Relaxed structures: Ca2CuO2Br2

One point defect at a time was put into a sheet of Ca2CuO2Br2: Ca vacancy; Br vacancy. The perfect cell has 28 atoms. Its lattice was held, and the atoms relaxed.

A sheet of Ca2CuO2Br2, relaxed in PBEsol:
28
Lattice="7.6322 0 0 0 7.6322 0 0 0 18.9214" pbc="T T F"
Br 0 0 6.485
Br 3.816 0 6.485
Br 0 3.816 6.485
Br 3.816 3.816 6.485
Ca 1.908 1.908 7.918
Ca 5.724 1.908 7.918
Ca 1.908 5.724 7.918
Ca 5.724 5.724 7.918
Cu 0 0 9.461
O 1.908 0 9.461
Cu 3.816 0 9.461
O 5.724 0 9.461
O 0 1.908 9.461
O 3.816 1.908 9.461
Cu 0 3.816 9.461
O 1.908 3.816 9.461
Cu 3.816 3.816 9.461
O 5.724 3.816 9.461
O 0 5.724 9.461
O 3.816 5.724 9.461
Ca 1.908 1.908 11.003
Ca 5.724 1.908 11.003
Ca 1.908 5.724 11.003
Ca 5.724 5.724 11.003
Br 0 0 12.437
Br 3.816 0 12.437
Br 0 3.816 12.437
Br 3.816 3.816 12.437

A sheet of Ca2CuO2Br2, relaxed in r2SCAN:
28
Lattice="7.6812 0 0 0 7.6812 0 0 0 18.9214" pbc="T T F"
Br 0 0 6.461
Br 3.841 0 6.461
Br 0 3.841 6.461
Br 3.841 3.841 6.461
Ca 1.92 1.92 7.909
Ca 5.761 1.92 7.909
Ca 1.92 5.761 7.909
Ca 5.761 5.761 7.909
Cu 0 0 9.461
O 1.92 0 9.461
Cu 3.841 0 9.461
O 5.761 0 9.461
O 0 1.92 9.461
O 3.841 1.92 9.461
Cu 0 3.841 9.461
O 1.92 3.841 9.461
Cu 3.841 3.841 9.461
O 5.761 3.841 9.461
O 0 5.761 9.461
O 3.841 5.761 9.461
Ca 1.92 1.92 11.012
Ca 5.761 1.92 11.012
Ca 1.92 5.761 11.012
Ca 5.761 5.761 11.012
Br 0 0 12.461
Br 3.841 0 12.461
Br 0 3.841 12.461
Br 3.841 3.841 12.461

A neutral Ca vacancy in a sheet of Ca2CuO2Br2, 28-atom cell, relaxed in PBEsol:
27
Lattice="7.6322 0 0 0 7.6322 0 0 0 18.9214" pbc="T T F"
Br 3.826 3.826 6.617
Br 7.622 3.826 6.617
Br 3.826 7.622 6.617
Br 7.622 7.622 6.617
Ca 5.724 5.724 7.779
Ca 5.724 1.908 7.892
Ca 1.908 5.724 7.892
Cu 0.026 0.026 9.354
Cu 3.79 0.026 9.354
Cu 0.026 3.79 9.354
Cu 3.79 3.79 9.354
O 5.724 3.847 9.412
O 3.847 5.724 9.412
O 7.601 5.724 9.412
O 5.724 7.601 9.412
O 3.94 1.908 9.612
O 7.508 1.908 9.612
O 1.908 3.94 9.612
O 1.908 7.508 9.612
Ca 1.908 1.908 10.781
Ca 5.724 5.724 10.944
Ca 5.724 1.908 11.089
Ca 1.908 5.724 11.089
Br 3.835 3.835 12.387
Br 7.613 3.835 12.387
Br 3.835 7.613 12.387
Br 7.613 7.613 12.387

A neutral Ca vacancy in a sheet of Ca2CuO2Br2, 28-atom cell, relaxed in r2SCAN:
27
Lattice="7.6812 0 0 0 7.6812 0 0 0 18.9214" pbc="T T F"
Br 3.853 3.853 6.588
Br 7.669 3.853 6.588
Br 3.853 7.669 6.588
Br 7.669 7.669 6.588
Ca 5.761 5.761 7.761
Ca 5.761 1.92 7.863
Ca 1.92 5.761 7.863
Cu 0.024 0.024 9.369
Cu 3.817 0.024 9.369
Cu 0.024 3.817 9.369
Cu 3.817 3.817 9.369
O 5.761 3.868 9.418
O 3.868 5.761 9.418
O 7.654 5.761 9.418
O 5.761 7.654 9.418
O 3.956 1.92 9.605
O 7.566 1.92 9.605
O 1.92 3.956 9.605
O 1.92 7.566 9.605
Ca 1.92 1.92 10.79
Ca 5.761 5.761 10.96
Ca 5.761 1.92 11.091
Ca 1.92 5.761 11.091
Br 3.858 3.858 12.414
Br 7.663 3.858 12.414
Br 3.858 7.663 12.414
Br 7.663 7.663 12.414

A neutral Br vacancy in a sheet of Ca2CuO2Br2, 28-atom cell, relaxed in PBEsol:
27
Lattice="7.6322 0 0 0 7.6322 0 0 0 18.9214" pbc="T T F"
Br 3.816 0 6.419
Br 0 3.816 6.419
Br 3.816 3.816 6.443
Ca 1.985 1.985 8.012
Ca 5.648 1.985 8.012
Ca 1.985 5.648 8.012
Ca 5.648 5.648 8.012
Cu 0 0 9.329
O 1.901 0 9.356
O 5.731 0 9.356
O 0 1.901 9.356
O 0 5.731 9.356
Cu 3.816 0 9.458
O 3.816 1.907 9.504
Cu 0 3.816 9.458
O 1.907 3.816 9.504
O 5.725 3.816 9.504
O 3.816 5.725 9.504
Cu 3.816 3.816 9.597
Ca 1.9 1.9 11.013
Ca 5.732 1.9 11.013
Ca 1.9 5.732 11.013
Ca 5.732 5.732 11.013
Br 0 0 12.413
Br 3.816 0 12.445
Br 0 3.816 12.445
Br 3.816 3.816 12.484

A neutral Br vacancy in a sheet of Ca2CuO2Br2, 28-atom cell, relaxed in r2SCAN:
27
Lattice="7.6812 0 0 0 7.6812 0 0 0 18.9214" pbc="T T F"
Br 3.841 0 6.39
Br 0 3.841 6.39
Br 3.841 3.841 6.424
Ca 1.994 1.994 8.007
Ca 5.687 1.994 8.007
Ca 1.994 5.687 8.007
Ca 5.687 5.687 8.007
Cu 0 0 9.314
O 1.914 0 9.356
O 5.767 0 9.356
O 0 1.914 9.356
O 0 5.767 9.356
Cu 3.841 0 9.455
O 3.841 1.92 9.504
Cu 0 3.841 9.455
O 1.92 3.841 9.504
O 5.761 3.841 9.504
O 3.841 5.761 9.504
Cu 3.841 3.841 9.585
Ca 1.914 1.914 11.023
Ca 5.768 1.914 11.023
Ca 1.914 5.768 11.023
Ca 5.768 5.768 11.023
Br 0 0 12.43
Br 3.841 0 12.469
Br 0 3.841 12.469
Br 3.841 3.841 12.508
